Relaxed structures: WMoSe4

Biaxial strain was applied to WMoSe4 in the (100) plane. Positive strain is tensile. Indices refer to the conventional cell of the ordered crystal (Pmma). On the hexagonal axes of the simpler crystal in which Mo and W aren't told apart, (100) is of the type {0001}. The atoms and the rest of the lattice relaxed, so that the only stress is the imposed one.

WMoSe4 (Pmma), -2% biaxial strain in the (100) plane, relaxed in PBE+D3(BJ) (GPAW):
{"group": "Pmma", "cell": {"a": 12.843, "b": 3.212, "c": 5.563}, "sites": [["Mo", "2f", 0.25, 0.5, 0.1676], ["Se", "4i", 0.1173, 0, 0.3329], ["Se", "4j", 0.1174, 0.5, 0.834], ["W", "2e", 0.25, 0, 0.6659]]}

WMoSe4 (Pmma), -1% biaxial strain in the (100) plane, relaxed in PBE+D3(BJ) (GPAW):
{"group": "Pmma", "cell": {"a": 12.792, "b": 3.244, "c": 5.62}, "sites": [["Mo", "2f", 0.25, 0.5, 0.1676], ["Se", "4i", 0.1177, 0, 0.333], ["Se", "4j", 0.1179, 0.5, 0.8339], ["W", "2e", 0.25, 0, 0.6658]]}

WMoSe4 (Pmma), +2% biaxial strain in the (100) plane, other dimensions held, relaxed in PBE+D3(BJ) (GPAW):
{"group": "Pmma", "cell": {"a": 12.74, "b": 3.343, "c": 5.791}, "sites": [["Mo", "2f", 0.25, 0.5, 0.1678], ["Se", "4i", 0.1199, 0, 0.3334], ["Se", "4j", 0.12, 0.5, 0.8335], ["W", "2e", 0.25, 0, 0.6657]]}
